Relaxed structures: SrMgS2O8

One point defect at a time was put into SrMgS2O8: O vacancy (4-fold site); O interstitial. The perfect cell has 48 atoms. Its lattice was held, and the atoms relaxed.

SrMgS2O8 (R-3), relaxed in r2SCAN+D4:
{"group": "R-3", "cell": {"a": 4.779, "c": 21.097}, "sites": [["Mg", "3b", 0, 0, 0.5], ["O", "6c", 0, 0, 0.3173], ["O", "18f", 0.0099, 0.711, 0.2256], ["S", "6c", 0, 0, 0.247], ["Sr", "3a", 0, 0, 0]]}

A neutral O vacancy (4-fold site) in SrMgS2O8 (R-3), 48-atom cell, relaxed in HSE06:
{"group": "R3", "cell": {"a": 9.617, "c": 21.582}, "sites": [["Mg", "3a", 0, 0, 0.4924], ["Mg", "9b", 0.0067, 0.5036, 0.5018], ["O", "3a", 0, 0, 0.3161], ["O", "9b", 0.0027, 0.855, 0.7762], ["O", "9b", 0.0116, 0.3598, 0.7738], ["O", "9b", 0.0162, 0.8264, 0.1131], ["O", "9b", 0.0228, 0.5139, 0.6853], ["O", "9b", 0.0231, 0.6839, 0.5615], ["O", "9b", 0.0258, 0.1828, 0.548], ["O", "9b", 0.0438, 0.5169, 0.3133], ["O", "9b", 0.1509, 0.0106, 0.227], ["O", "9b", 0.1563, 0.4683, 0.5653], ["O", "9b", 0.1747, 0.6954, 0.1025], ["S", "3a", 0, 0, 0.2469], ["S", "3a", 0, 0, 0.7501], ["S", "9b", 0.0099, 0.5049, 0.7539], ["S", "9b", 0.0145, 0.507, 0.2455], ["Sr", "3a", 0, 0, 0.9901], ["Sr", "9b", 0.009, 0.5093, 0.0066]]}

A neutral O vacancy (4-fold site) in SrMgS2O8 (R-3), 48-atom cell, relaxed in PBEsol:
{"group": "R3", "cell": {"a": 9.573, "c": 21.242}, "sites": [["Mg", "3a", 0, 0, 0.4956], ["Mg", "9b", 0.0087, 0.5053, 0.5005], ["O", "3a", 0, 0, 0.3173], ["O", "9b", 0.0067, 0.3557, 0.7742], ["O", "9b", 0.0126, 0.5063, 0.6826], ["O", "9b", 0.015, 0.8287, 0.1099], ["O", "9b", 0.0199, 0.1814, 0.5533], ["O", "9b", 0.02, 0.6839, 0.5609], ["O", "9b", 0.0304, 0.5136, 0.3175], ["O", "9b", 0.1491, 0.1478, 0.7733], ["O", "9b", 0.152, 0.0084, 0.226], ["O", "9b", 0.1604, 0.4743, 0.5648], ["O", "9b", 0.1714, 0.6899, 0.1043], ["S", "3a", 0, 0, 0.2464], ["S", "3a", 0, 0, 0.7462], ["S", "9b", 0.0061, 0.5029, 0.753], ["S", "9b", 0.0102, 0.505, 0.2475], ["Sr", "3a", 0, 0, 0.9957], ["Sr", "9b", 0.0102, 0.508, 0.0043]]}

A neutral O vacancy (4-fold site) in SrMgS2O8 (R-3), 48-atom cell, relaxed in r2SCAN:
{"group": "R3", "cell": {"a": 9.589, "c": 21.246}, "sites": [["Mg", "3a", 0, 0, 0.4969], ["Mg", "9b", 0.0081, 0.5052, 0.5], ["O", "3a", 0, 0, 0.3162], ["O", "9b", 0.0005, 0.8528, 0.7731], ["O", "9b", 0.0072, 0.357, 0.7748], ["O", "9b", 0.0092, 0.5041, 0.6835], ["O", "9b", 0.0159, 0.8276, 0.1096], ["O", "9b", 0.021, 0.1816, 0.5548], ["O", "9b", 0.0224, 0.6849, 0.56], ["O", "9b", 0.0242, 0.5113, 0.3171], ["O", "9b", 0.1514, 0.0093, 0.2253], ["O", "9b", 0.1592, 0.4735, 0.5637], ["O", "9b", 0.1727, 0.6911, 0.1056], ["S", "3a", 0, 0, 0.2457], ["S", "3a", 0, 0, 0.7464], ["S", "9b", 0.0045, 0.502, 0.7536], ["S", "9b", 0.0082, 0.5038, 0.2473], ["Sr", "3a", 0, 0, 0.997], ["Sr", "9b", 0.0096, 0.5069, 0.0035]]}

A neutral O vacancy (4-fold site) in SrMgS2O8 (R-3), 48-atom cell, relaxed in r2SCAN+D4:
{"group": "R3", "cell": {"a": 9.558, "c": 21.097}, "sites": [["Mg", "3a", 0, 0, 0.4974], ["Mg", "9b", 0.0082, 0.5054, 0.4998], ["O", "3a", 0, 0, 0.3167], ["O", "9b", 0.0063, 0.3562, 0.7748], ["O", "9b", 0.0078, 0.5033, 0.6829], ["O", "9b", 0.0158, 0.8282, 0.1092], ["O", "9b", 0.0199, 0.1813, 0.5557], ["O", "9b", 0.0217, 0.685, 0.56], ["O", "9b", 0.0218, 0.5104, 0.3179], ["O", "9b", 0.1479, 0.1477, 0.7727], ["O", "9b", 0.1515, 0.0088, 0.2252], ["O", "9b", 0.1599, 0.4745, 0.5634], ["O", "9b", 0.172, 0.6902, 0.1059], ["S", "3a", 0, 0, 0.2457], ["S", "3a", 0, 0, 0.7458], ["S", "9b", 0.0039, 0.5017, 0.7534], ["S", "9b", 0.0075, 0.5034, 0.2476], ["Sr", "3a", 0, 0, 0.9978], ["Sr", "9b", 0.0092, 0.5064, 0.0031]]}

A neutral O interstitial in SrMgS2O8 (R-3), 48-atom cell, relaxed in HSE06:
49
Lattice="0 -5.5521 -7.1942 -4.8083 2.7761 -7.1942 4.8083 2.7761 -7.1941" pbc="T T T"
O -1.382 -0.09 -16.878
O 0.775 -1.191 -16.706
O 0.638 1.229 -16.712
S -0.034 -0.03 -16.312
O -0.129 -0.028 -14.839
Sr -2.423 1.335 -14.291
Sr -0.092 5.487 -14.242
O 2.397 -1.237 -14.057
O 0.1 2.697 -13.95
O -2.366 -1.429 -13.912
S 2.424 -1.003 -12.619
O 1.741 -3.275 -12.478
S 0.074 2.748 -12.47
S -2.411 -1.405 -12.441
O 1.8 0.241 -12.237
O 3.762 -1.254 -12.113
O -0.699 3.937 -12.085
O -3.044 -2.65 -11.984
O 1.427 -1.987 -11.961
O -3.2 -0.231 -12.035
O -0.604 1.533 -11.992
O 1.448 2.856 -11.99
O -1.039 -1.293 -11.937
Mg -2.389 4.063 -10.869
Mg -4.784 0.005 -10.758
Mg -2.363 -4.182 -10.738
Mg -0.045 0.031 -10.708
O 0.798 -3.89 -9.641
O 3.129 0.172 -9.641
O -1.374 -2.842 -9.479
O -1.704 0.228 -9.497
O 1.007 1.32 -9.49
O -3.841 1.352 -9.471
O -1.776 2.64 -9.537
O 3.064 2.601 -9.49
O 0.614 -1.472 -9.413
S 0.041 -2.786 -9.063
S 2.427 1.337 -9.095
S -2.437 1.431 -9.051
O 0.088 -2.896 -7.591
O 2.488 1.256 -7.623
O -2.405 1.437 -7.575
Sr -2.418 -1.266 -7.404
Sr 0.037 2.695 -7.126
O -0.035 -0.05 -6.766
S -0.006 -0.091 -5.282
O 1.408 -0.141 -4.868
O -0.667 -1.315 -4.838
O -0.719 1.095 -4.794

A neutral O interstitial in SrMgS2O8 (R-3), 48-atom cell, relaxed in PBEsol:
49
Lattice="0 -5.5272 -7.0808 -4.7867 2.7636 -7.0808 4.7866 2.7636 -7.0808" pbc="T T T"
O -1.401 -0.063 -16.542
O 0.762 -1.217 -16.428
O 0.671 1.23 -16.436
S -0.018 -0.025 -16.01
O -0.079 -0.019 -14.522
Sr -2.401 1.35 -14.112
O 2.376 -1.268 -13.858
O -2.396 -1.411 -13.797
O 0.055 2.719 -13.81
S 2.417 -1.023 -12.409
O 1.723 -3.301 -12.264
S -2.416 -1.395 -12.311
S 0.06 2.745 -12.316
O 1.777 0.229 -12.012
O 3.773 -1.275 -11.909
O -3.171 -0.192 -11.876
O 1.466 2.817 -11.868
O -0.682 3.952 -11.881
O -3.079 -2.641 -11.847
O -1.017 -1.324 -11.824
O -0.635 1.519 -11.843
O 1.406 -2.005 -11.725
Mg -2.371 4.036 -10.653
Mg -4.748 0.015 -10.588
Mg -0.034 0.014 -10.577
O 3.114 0.142 -9.468
O 0.777 -3.916 -9.409
O -1.698 0.187 -9.352
O 0.984 1.338 -9.363
O 3.083 2.599 -9.361
O -1.399 -2.801 -9.342
O -3.83 1.374 -9.298
O -1.712 2.625 -9.348
O 0.637 -1.462 -9.246
S 0.016 -2.766 -8.881
S 2.412 1.34 -8.949
S -2.407 1.409 -8.877
O 2.459 1.284 -7.463
O 0.017 -2.842 -7.392
O -2.374 1.398 -7.388
Sr -2.39 -1.254 -7.227
Sr 0.052 2.689 -7.009
Sr 4.704 2.712 -6.985
O 0.005 -0.024 -6.717
S 0.006 -0.081 -5.221
O -0.696 -1.313 -4.803
O 1.422 -0.166 -4.773
O -0.712 1.12 -4.732
Mg -2.368 1.371 -3.513

A neutral O interstitial in SrMgS2O8 (R-3), 48-atom cell, relaxed in r2SCAN:
49
Lattice="0 -5.536 -7.0819 -4.7943 2.768 -7.0819 4.7943 2.768 -7.0819" pbc="T T T"
O -1.393 -0.074 -16.547
O 0.659 1.228 -16.454
O 0.767 -1.205 -16.442
S -0.015 -0.024 -16.025
O -0.071 -0.016 -14.544
Sr -2.398 1.356 -14.125
O -2.399 -1.407 -13.785
O 2.371 -1.26 -13.833
O 0.046 2.726 -13.796
S 2.413 -1.028 -12.39
O 1.744 -3.31 -12.266
S -2.416 -1.395 -12.306
S 0.057 2.748 -12.309
O 1.773 0.214 -11.992
O 3.765 -1.267 -11.898
O -3.179 -0.21 -11.868
O 1.457 2.825 -11.869
O -0.684 3.942 -11.867
O -3.062 -2.643 -11.847
O -1.024 -1.312 -11.826
O -0.625 1.524 -11.84
O 1.421 -2.016 -11.715
Mg -2.376 4.041 -10.652
Mg -4.76 0.015 -10.591
Mg -0.034 0.017 -10.579
O 3.123 0.156 -9.465
O 0.784 -3.907 -9.416
O -1.392 -2.819 -9.358
O -1.695 0.201 -9.357
O 0.996 1.332 -9.371
O -1.731 2.624 -9.352
O 3.076 2.599 -9.376
O 0.621 -1.468 -9.254
O -3.826 1.362 -9.306
S 2.415 1.347 -8.958
S 0.013 -2.77 -8.894
S -2.412 1.409 -8.885
O 2.46 1.299 -7.48
O 0.008 -2.847 -7.413
O -2.381 1.4 -7.404
Sr -2.392 -1.263 -7.219
Sr 0.046 2.703 -7.018
Sr 4.713 2.724 -6.985
O 0.013 -0.026 -6.702
S 0.009 -0.084 -5.215
O -0.689 -1.312 -4.803
O 1.414 -0.165 -4.759
O -0.71 1.109 -4.729
Mg -2.37 1.37 -3.522

A neutral O interstitial in SrMgS2O8 (R-3), 48-atom cell, relaxed in r2SCAN+D4:
49
Lattice="0 -5.5186 -7.0323 -4.7792 2.7593 -7.0323 4.7792 2.7593 -7.0323" pbc="T T T"
O -1.394 -0.067 -16.423
O 0.761 -1.207 -16.324
O 0.664 1.225 -16.338
S -0.014 -0.022 -15.906
O -0.065 -0.013 -14.426
Sr -2.388 1.355 -14.031
O -2.395 -1.403 -13.708
O 2.36 -1.264 -13.743
O 0.043 2.722 -13.715
S 2.405 -1.031 -12.301
O 1.734 -3.307 -12.179
S -2.409 -1.391 -12.23
S 0.055 2.742 -12.23
O 1.765 0.211 -11.903
O -3.06 -2.634 -11.771
O -1.017 -1.315 -11.753
O 3.758 -1.269 -11.813
O -3.165 -0.202 -11.791
O -0.63 1.519 -11.762
O 1.456 2.812 -11.792
O -0.679 3.936 -11.783
O 1.415 -2.015 -11.621
Mg -2.366 4.027 -10.571
Mg -4.743 0.017 -10.519
Mg -0.031 0.015 -10.511
O 3.112 0.149 -9.399
O 0.778 -3.901 -9.34
O -1.393 -2.804 -9.292
O -1.691 0.194 -9.294
O 0.99 1.334 -9.307
O -1.715 2.616 -9.281
O 3.073 2.592 -9.311
O 0.624 -1.462 -9.184
O -3.816 1.364 -9.239
S 2.408 1.343 -8.893
S 0.01 -2.76 -8.824
S -2.402 1.402 -8.818
O 2.453 1.296 -7.417
O 0 -2.834 -7.344
O -2.371 1.391 -7.338
Sr -2.382 -1.261 -7.16
Sr 0.044 2.698 -6.976
Sr 4.703 2.719 -6.947
O 0.018 -0.021 -6.669
S 0.009 -0.081 -5.182
O -0.695 -1.307 -4.775
O 1.411 -0.17 -4.722
O -0.708 1.112 -4.698
Mg -2.364 1.367 -3.5
